Relaxed structures: YB2

In YB2, one Y atom in 8 was replaced by Ca, Sr or Lu. All runs used one cell of 24 atoms, in which the atoms and the lattice relaxed.

YB2 (P6/mmm), relaxed in TM (VASP):
{"group": "P6/mmm", "cell": {"a": 3.28, "c": 3.828}, "sites": [["B", "2d", "1/3", "2/3", 0.5], ["Y", "1a", 0, 0, 0]]}

Ca substituting for Y in YB2 (P6/mmm), 1 in 8, relaxed in r2SCAN (VASP):
{"group": "P6/mmm", "cell": {"a": 6.591, "c": 7.757}, "sites": [["B", "4h", "1/3", "2/3", 0.2493], ["B", "12o", 0.1669, 0.3338, 0.2525], ["Ca", "1a", 0, 0, 0], ["Y", "1b", 0, 0, 0.5], ["Y", "3f", 0, 0.5, 0], ["Y", "3g", 0, 0.5, 0.5]]}

Ca substituting for Y in YB2 (P6/mmm), 1 in 8, relaxed in PBEsol (GPAW):
{"group": "P6/mmm", "cell": {"a": 6.536, "c": 7.669}, "sites": [["B", "4h", "1/3", "2/3", 0.2493], ["B", "12o", 0.1669, 0.3339, 0.2527], ["Ca", "1a", 0, 0, 0], ["Y", "1b", 0, 0, 0.5], ["Y", "3f", 0, 0.5, 0], ["Y", "3g", 0, 0.5, 0.5]]}

Ca substituting for Y in YB2 (P6/mmm), 1 in 8, relaxed in TM (VASP):
{"group": "P6/mmm", "cell": {"a": 6.552, "c": 7.684}, "sites": [["B", "4h", "1/3", "2/3", 0.2494], ["B", "12o", 0.1669, 0.3337, 0.2525], ["Ca", "1a", 0, 0, 0], ["Y", "1b", 0, 0, 0.5], ["Y", "3f", 0, 0.5, 0], ["Y", "3g", 0, 0.5, 0.5]]}

Sr substituting for Y in YB2 (P6/mmm), 1 in 8, relaxed in r2SCAN (VASP):
{"group": "P6/mmm", "cell": {"a": 6.624, "c": 7.833}, "sites": [["B", "4h", "1/3", "2/3", 0.2517], ["B", "12o", 0.1693, 0.3386, 0.2562], ["Sr", "1a", 0, 0, 0], ["Y", "1b", 0, 0, 0.5], ["Y", "3f", 0, 0.5, 0], ["Y", "3g", 0, 0.5, 0.5]]}

Sr substituting for Y in YB2 (P6/mmm), 1 in 8, relaxed in PBEsol (GPAW):
{"group": "P6/mmm", "cell": {"a": 6.565, "c": 7.747}, "sites": [["B", "4h", "1/3", "2/3", 0.2518], ["B", "12o", 0.169, 0.338, 0.2565], ["Sr", "1a", 0, 0, 0], ["Y", "1b", 0, 0, 0.5], ["Y", "3f", 0, 0.5, 0], ["Y", "3g", 0, 0.5, 0.5]]}

Lu substituting for Y in YB2 (P6/mmm), 1 in 8, relaxed in r2SCAN (VASP):
{"group": "P6/mmm", "cell": {"a": 6.582, "c": 7.692}, "sites": [["B", "4h", "1/3", "2/3", 0.249], ["B", "12o", 0.1657, 0.3314, 0.248], ["Lu", "1a", 0, 0, 0], ["Y", "1b", 0, 0, 0.5], ["Y", "3f", 0, 0.5, 0], ["Y", "3g", 0, 0.5, 0.5]]}

Lu substituting for Y in YB2 (P6/mmm), 1 in 8, relaxed in PBEsol (GPAW):
{"group": "P6/mmm", "cell": {"a": 6.528, "c": 7.601}, "sites": [["B", "4h", "1/3", "2/3", 0.249], ["B", "12o", 0.1658, 0.3315, 0.2479], ["Lu", "1a", 0, 0, 0], ["Y", "1b", 0, 0, 0.5], ["Y", "3f", 0, 0.5, 0], ["Y", "3g", 0, 0.5, 0.5]]}

Lu substituting for Y in YB2 (P6/mmm), 1 in 8, relaxed in TM (VASP):
{"group": "P6/mmm", "cell": {"a": 6.546, "c": 7.619}, "sites": [["B", "4h", "1/3", "2/3", 0.249], ["B", "12o", 0.1657, 0.3314, 0.2479], ["Lu", "1a", 0, 0, 0], ["Y", "1b", 0, 0, 0.5], ["Y", "3f", 0, 0.5, 0], ["Y", "3g", 0, 0.5, 0.5]]}
